Crystal record: Hf3Nb3Ru4Ir2 (P4/mmm)

This crystal was derived from Hf3Ru2Ir (P4/mmm) by making a 1 + 1 superlattice of Hf and Zr (110) planes, then replacing Zr by Nb.

Method
Our DFT code relaxed the cell in r2SCAN, with our DFT code's soft PAW datasets, plane waves to 500 eV, Gaussian smearing of 0.1 eV. A copy was also relaxed with the hybrid HSE06 (our DFT code), PBEsol (our DFT code) and the machine-learned potential SevenNet-l3i5.

Computing times, on virtual CPUs of a shared AMD EPYC server
Method | k-points | One run
r2SCAN (our DFT code) | 7×7×4 | 79 s on 1 CPU
r2SCAN (VASP) | 7×7×4 | not given
PBEsol (our DFT code) | 7×7×4 | 55 s on 1 CPU
r2SCAN-L (VASP) | 7×7×4 | not given
r2SCAN+rVV10 (our DFT code) | 7×7×4 | 49 s on 1 CPU
HSE06 (our DFT code) | 7×7×4 | 75 s on 8 CPUs
HSEsol (our DFT code) | 7×7×4 | 79 s on 8 CPUs
SevenNet-l3i5 | n/a | under 1 s on 1 CPU
PBEsol+DMFT (w2dynamics) | 8×8×4 | not given
One run is the wall time to compute the 12-atom cell from scratch, at fixed geometry with those k-points, plus any analysis of its bands, orbitals and charges, which differs between methods. DMFT's k-points and times are for primitive cells, which can have fewer atoms, and one run covers its bands and all the iterations of its loop.

A machine-learned potential finds that this structure, once disturbed, distorts and gains at least 24 meV per atom. HSE06 tends to make a metal's bands too wide and its moments too large, so a GGA is often nearer to measurement. The density of states is a broadened average over interpolated bands, and can be 20% or more from the value at the Fermi level itself.

Structure
data_Hf3Nb3Ru4Ir2
_symmetry_space_group_name_H-M 'P4/mmm'
_symmetry_Int_Tables_number 123
_cell_length_a 4.624
_cell_length_b 4.624
_cell_length_c 9.247
_cell_angle_alpha 90
_cell_angle_beta 90
_cell_angle_gamma 90
loop_
_atom_site_label
_atom_site_fract_x
_atom_site_fract_y
_atom_site_fract_z
Ru1 0 0.5 0.1679
Nb1 0 0 0
Hf1 0.5 0.5 0
Nb2 0 0 0.3348
Hf2 0.5 0.5 0.3332
Ir1 0 0.5 0.5

Properties
Property | r2SCAN | HSE06 | PBEsol | SevenNet-l3i5
Formation energy (eV/atom) | −0.539 | −0.615 | −0.462 | −0.530
Volume per atom (Å³) | 16.48 | 16.36 | 16.17 | 16.82
Density of states within 0.4 eV of E_F (states/eV per atom) | 0.92 | 0.71 | 0.96 | n/a
Highest phonon at Γ (cm⁻¹) | n/a | n/a | 194 | 152

It has no band gap in r2SCAN, and the states at the Fermi level are mainly Nb d and Ru d. It has none in HSE06 or HSEsol either. Dynamical mean-field theory (PBEsol+DMFT in w2dynamics; U = 3 eV and J = 0.48 eV on Nb d; U = 4.7 eV and J = 0.62 eV on Ru d) describes the paramagnet at 600 K. Such results depend on U and J. The paramagnet is a Fermi liquid. It has a mass enhancement of 1.1 and no large unscreened d moment.

Stability
At 0 K, PBEsol finds it unstable against strain.